Relaxed structures: LiTl2GaF6

One point defect at a time was put into LiTl2GaF6: Ga-on-Tl antisite; Li interstitial. The perfect cell has 30 atoms. Its lattice was held, and the atoms relaxed.

LiTl2GaF6 (P-3m1), relaxed in r2SCAN:
{"group": "P-3m1", "cell": {"a": 5.894, "c": 5.018}, "sites": [["F", "6i", 0.1465, 0.293, 0.7321], ["Ga", "1b", 0, 0, 0.5], ["Li", "1a", 0, 0, 0], ["Tl", "2d", "1/3", "2/3", 0.2304]]}

LiTl2GaF6 (P-3m1), relaxed in r2SCAN+SOC:
{"group": "P-3m1", "cell": {"a": 5.887, "c": 5.018}, "sites": [["F", "6i", 0.1466, 0.2933, 0.2679], ["Ga", "1b", 0, 0, 0.5], ["Li", "1a", 0, 0, 0], ["Tl", "2d", "1/3", "2/3", 0.7695]]}

A neutral Ga-on-Tl antisite in LiTl2GaF6 (P-3m1), 30-atom cell, relaxed in r2SCAN:
{"group": "R3", "cell": {"a": 10.208, "c": 15.053}, "sites": [["F", "9b", 0.006, 0.4833, 0.5857], ["F", "9b", 0.011, 0.1958, 0.7594], ["F", "9b", 0.1424, 0.4687, 0.0943], ["F", "9b", 0.1447, 0.3365, 0.2516], ["F", "9b", 0.1495, 0.3362, 0.58], ["F", "9b", 0.1602, 0.491, 0.7679], ["Ga", "3a", 0, 0, 0.2002], ["Ga", "9b", 0.005, 0.3348, 0.8399], ["Li", "9b", 0.0055, 0.336, 0.6717], ["Tl", "3a", 0, 0, 0.5752], ["Tl", "3a", 0, 0, 0.9044], ["Tl", "9b", 0.0068, 0.6852, 0.3895]]}

A neutral Ga-on-Tl antisite in LiTl2GaF6 (P-3m1), 30-atom cell, relaxed in PBEsol:
{"group": "R3", "cell": {"a": 10.175, "c": 15.163}, "sites": [["F", "9b", 0.0047, 0.4836, 0.5863], ["F", "9b", 0.0096, 0.1942, 0.7607], ["F", "9b", 0.1446, 0.4712, 0.0956], ["F", "9b", 0.1458, 0.3354, 0.2524], ["F", "9b", 0.1496, 0.3357, 0.5814], ["F", "9b", 0.1592, 0.4907, 0.7677], ["Ga", "3a", 0, 0, 0.1996], ["Ga", "9b", 0.0047, 0.3351, 0.8408], ["Li", "9b", 0.005, 0.336, 0.6726], ["Tl", "3a", 0, 0, 0.5681], ["Tl", "3a", 0, 0, 0.8993], ["Tl", "9b", 0.0068, 0.6833, 0.3868]]}

A neutral Ga-on-Tl antisite in LiTl2GaF6 (P-3m1), 30-atom cell, relaxed in r2SCAN+SOC:
{"group": "R3", "cell": {"a": 10.196, "c": 15.055}, "sites": [["F", "9b", 0.006, 0.4833, 0.5859], ["F", "9b", 0.0109, 0.1955, 0.7596], ["F", "9b", 0.1426, 0.469, 0.0944], ["F", "9b", 0.145, 0.3367, 0.2518], ["F", "9b", 0.1497, 0.3361, 0.5801], ["F", "9b", 0.1601, 0.491, 0.768], ["Ga", "3a", 0, 0, 0.2002], ["Ga", "9b", 0.0049, 0.3347, 0.84], ["Li", "9b", 0.0062, 0.3362, 0.6719], ["Tl", "3a", 0, 0, 0.5747], ["Tl", "3a", 0, 0, 0.9036], ["Tl", "9b", 0.0069, 0.6856, 0.3888]]}

A neutral Li interstitial in LiTl2GaF6 (P-3m1), 30-atom cell, relaxed in r2SCAN:
{"group": "P-1", "cell": {"a": 7.74, "b": 7.74, "c": 7.74, "alpha": 82.51, "beta": 82.51, "gamma": 82.51}, "sites": [["F", "2i", 0.0531, 0.927, 0.7445], ["F", "2i", 0.0835, 0.2315, 0.9522], ["F", "2i", 0.1006, 0.3802, 0.2508], ["F", "2i", 0.2272, 0.0834, 0.4055], ["F", "2i", 0.2348, 0.9381, 0.0855], ["F", "2i", 0.2775, 0.4191, 0.5738], ["F", "2i", 0.3946, 0.2298, 0.1149], ["F", "2i", 0.4194, 0.5604, 0.2764], ["F", "2i", 0.4321, 0.7266, 0.5715], ["Ga", "1h", 0.5, 0.5, 0.5], ["Ga", "2i", 0.1684, 0.158, 0.1711], ["Li", "1a", 0, 0, 0], ["Li", "1b", 0, 0, 0.5], ["Li", "2i", 0.3387, 0.315, 0.3454], ["Tl", "2i", 0.0722, 0.6803, 0.3558], ["Tl", "2i", 0.2708, 0.5941, 0.9183], ["Tl", "2i", 0.4087, 0.0779, 0.7447]]}

A neutral Li interstitial in LiTl2GaF6 (P-3m1), 30-atom cell, relaxed in PBEsol:
{"group": "P-1", "cell": {"a": 7.749, "b": 7.749, "c": 7.749, "alpha": 82.06, "beta": 82.06, "gamma": 82.06}, "sites": [["F", "2i", 0.0537, 0.9272, 0.7439], ["F", "2i", 0.0828, 0.2335, 0.9494], ["F", "2i", 0.0985, 0.3828, 0.2493], ["F", "2i", 0.2271, 0.0842, 0.4061], ["F", "2i", 0.2366, 0.9376, 0.084], ["F", "2i", 0.2758, 0.4202, 0.5768], ["F", "2i", 0.3963, 0.2313, 0.1127], ["F", "2i", 0.4184, 0.5631, 0.2757], ["F", "2i", 0.4331, 0.7276, 0.5726], ["Ga", "1h", 0.5, 0.5, 0.5], ["Ga", "2i", 0.1686, 0.1589, 0.1698], ["Li", "1a", 0, 0, 0], ["Li", "1b", 0, 0, 0.5], ["Li", "2i", 0.3371, 0.3158, 0.3457], ["Tl", "2i", 0.069, 0.6796, 0.3536], ["Tl", "2i", 0.272, 0.5957, 0.9155], ["Tl", "2i", 0.4119, 0.0798, 0.7468]]}

A neutral Li interstitial in LiTl2GaF6 (P-3m1), 30-atom cell, relaxed in r2SCAN+SOC:
{"group": "P-1", "cell": {"a": 7.735, "b": 7.735, "c": 7.735, "alpha": 82.45, "beta": 82.45, "gamma": 82.45}, "sites": [["F", "2i", 0.0528, 0.9263, 0.7444], ["F", "2i", 0.0843, 0.2315, 0.9523], ["F", "2i", 0.1009, 0.3801, 0.25], ["F", "2i", 0.2275, 0.0832, 0.4052], ["F", "2i", 0.235, 0.9384, 0.0857], ["F", "2i", 0.2779, 0.4183, 0.5734], ["F", "2i", 0.3945, 0.2289, 0.1146], ["F", "2i", 0.4201, 0.5596, 0.2761], ["F", "2i", 0.431, 0.7268, 0.5709], ["Ga", "1h", 0.5, 0.5, 0.5], ["Ga", "2i", 0.1684, 0.1578, 0.1712], ["Li", "1a", 0, 0, 0], ["Li", "1b", 0, 0, 0.5], ["Li", "2i", 0.3398, 0.314, 0.3455], ["Tl", "2i", 0.0744, 0.6797, 0.3573], ["Tl", "2i", 0.2698, 0.5928, 0.9197], ["Tl", "2i", 0.4078, 0.0779, 0.7449]]}
